Relaxed structures: Ge

In pure Ge, a fraction x of the Ge atoms was replaced by C. Every composition used one cell of 8 atoms, and the atoms and the lattice relaxed.

Ge (P63/mmc), relaxed in WC (SIESTA):
{"group": "P6_3/mmc", "cell": {"a": 4.039, "c": 6.654}, "sites": [["Ge", "4f", "1/3", "2/3", 0.5628]]}

GeC (P63mc), relaxed in WC (SIESTA):
{"group": "P6_3mc", "cell": {"a": 3.242, "c": 5.345}, "sites": [["C", "2b", "1/3", "2/3", 0.0629], ["Ge", "2b", "1/3", "2/3", 0.4371]]}

GeC3 (Imm2), relaxed in r2SCAN (VASP):
{"group": "Imm2", "cell": {"a": 2.844, "b": 9.673, "c": 5.049}, "sites": [["C", "4d", 0, 0.0817, 0.6277], ["C", "4d", 0, 0.1348, 0.3418], ["C", "4d", 0, 0.4185, 0.6977], ["Ge", "4d", 0, 0.3416, 0.3328]]}

C (P63/mmc), relaxed in WC (SIESTA):
{"group": "P6_3/mmc", "cell": {"a": 2.519, "c": 4.192}, "sites": [["C", "4f", "1/3", "2/3", 0.0629]]}
